Relaxed structures: C10H8BrN3O2

In C10H8BrN3O2, every N atom was replaced by P, As or Sb. Each began in the structure of C10H8BrN3O2, and the atoms and the lattice relaxed within its symmetry.

C10H8BrP3O2 (P21/m), unstable to distortion according to a learned potential, relaxed in rVV10:
{"group": "P2_1/m", "cell": {"a": 7.79, "b": 7.134, "c": 11.858, "beta": 100.74}, "sites": [["Br", "2e", 0.0058, 0.75, 0.5413], ["C", "2e", 0.0871, 0.75, 0.2412], ["C", "2e", 0.1802, 0.25, 0.9508], ["C", "2e", 0.2339, 0.75, 0.5045], ["C", "2e", 0.3974, 0.75, 0.5781], ["C", "2e", 0.4277, 0.25, 0.7307], ["C", "2e", 0.4826, 0.75, 0.3714], ["C", "4f", 0.0203, 0.578, 0.1935], ["C", "4f", 0.1138, 0.0797, 0.9026], ["H", "2e", 0.2822, 0.25, 0.0274], ["H", "2e", 0.2851, 0.25, 0.7034], ["H", "4f", 0.073, 0.054, 0.2309], ["H", "4f", 0.1671, 0.5526, 0.9391], ["H", "4f", 0.4639, 0.1271, 0.7862], ["O", "2e", 0.2866, 0.75, 0.7877], ["O", "2e", 0.3733, 0.25, 0.2197], ["P", "2e", 0.2596, 0.75, 0.364], ["P", "2e", 0.4105, 0.25, 0.4859], ["P", "2e", 0.4375, 0.75, 0.7277]]}

C10H8BrAs3O2 (P21/m), unstable to distortion according to a learned potential, relaxed in rVV10:
{"group": "P2_1/m", "cell": {"a": 7.643, "b": 6.809, "c": 12.158, "beta": 100.2}, "sites": [["As", "2e", 0.2125, 0.75, 0.334], ["As", "2e", 0.3835, 0.25, 0.5713], ["As", "2e", 0.4492, 0.25, 0.3194], ["Br", "2e", 0.0756, 0.75, 0.5756], ["C", "2e", 0.0069, 0.75, 0.2144], ["C", "2e", 0.2313, 0.25, 0.9864], ["C", "2e", 0.2608, 0.75, 0.4897], ["C", "2e", 0.4388, 0.75, 0.3008], ["C", "2e", 0.4431, 0.75, 0.5281], ["C", "2e", 0.4747, 0.75, 0.1838], ["C", "4f", 0.0516, 0.0697, 0.8345], ["C", "4f", 0.1721, 0.072, 0.9355], ["H", "2e", 0.3263, 0.25, 0.0648], ["H", "2e", 0.3819, 0.25, 0.8147], ["H", "4f", 0.0005, 0.5679, 0.796], ["H", "4f", 0.2195, 0.5671, 0.974], ["H", "4f", 0.4202, 0.6187, 0.1372], ["O", "2e", 0.2275, 0.25, 0.2996], ["O", "2e", 0.4388, 0.75, 0.7852]]}

C10H8BrSb3O2 (P21/m), unstable to distortion according to a learned potential, relaxed in rVV10:
{"group": "P2_1/m", "cell": {"a": 8.445, "b": 6.549, "c": 12.389, "beta": 98.3}, "sites": [["Br", "2e", 0.1237, 0.25, 0.5736], ["C", "2e", 0.0587, 0.25, 0.8773], ["C", "2e", 0.1004, 0.75, 0.405], ["C", "2e", 0.2239, 0.75, 0.4883], ["C", "2e", 0.3223, 0.25, 0.0407], ["C", "2e", 0.3966, 0.75, 0.2858], ["C", "2e", 0.4881, 0.25, 0.7954], ["C", "4f", 0.1236, 0.0633, 0.9164], ["C", "4f", 0.2566, 0.0656, 0.9982], ["H", "2e", 0.3645, 0.25, 0.7529], ["H", "2e", 0.424, 0.25, 0.1064], ["H", "4f", 0.0731, 0.5797, 0.8822], ["H", "4f", 0.3102, 0.5791, 0.0278], ["H", "4f", 0.4987, 0.1128, 0.847], ["O", "2e", 0.0102, 0.75, 0.7156], ["O", "2e", 0.4045, 0.75, 0.7387], ["Sb", "2e", 0.1511, 0.75, 0.2467], ["Sb", "2e", 0.2017, 0.75, 0.6561], ["Sb", "2e", 0.4685, 0.75, 0.4552]]}
